Relaxed structures: W2MoSi6

One point defect at a time was put into W2MoSi6: Mo vacancy; W vacancy; Mo-on-W antisite. The perfect cell has 36 atoms. Its lattice was held, and the atoms relaxed.

A neutral Mo-on-W antisite in W2MoSi6 (C222), 36-atom cell, relaxed in PBE (VASP):
36
Lattice="-2.3048 3.996 -6.6322 2.3048 -3.996 -6.6322 -4.6233 -7.9919 0" pbc="T T T"
W -3.467 -5.994 -12.158
Mo -1.156 -1.998 -12.156
Si -1.18 -3.338 -9.951
Si -1.132 -0.658 -9.951
Si -3.496 -7.341 -9.948
Si -3.439 -4.647 -9.948
Mo -3.462 -1.998 -9.947
Mo 1.15 -1.998 -9.947
W -2.314 -7.989 -7.74
Si -4.626 -6.678 -7.741
Si -2.309 -5.309 -7.741
W -4.621 -3.999 -7.74
W -0.003 -3.999 -7.738
Si -2.314 -2.687 -7.741
Si 0.002 -1.309 -7.741
W -2.309 0.003 -7.738
Si -3.489 -8.65 -5.523
Si -1.138 -7.333 -5.521
W -3.467 -5.994 -5.522
Si -5.797 -4.655 -5.521
Si -1.176 -4.655 -5.522
Si -3.446 -3.338 -5.523
Si 1.172 -3.342 -5.524
W -1.156 -1.998 -5.528
Si -3.484 -0.654 -5.524
Si -1.135 0.659 -5.522
Si -3.496 -7.344 -3.317
Si -3.439 -4.644 -3.317
Si -1.181 -3.344 -3.317
Mo -3.463 -1.996 -3.318
Mo 1.151 -2 -3.318
Si -1.131 -0.652 -3.317
Si -4.625 -6.682 -1.11
Si -2.31 -5.305 -1.11
Si -2.309 -2.678 -1.107
Si -0.003 -1.318 -1.107
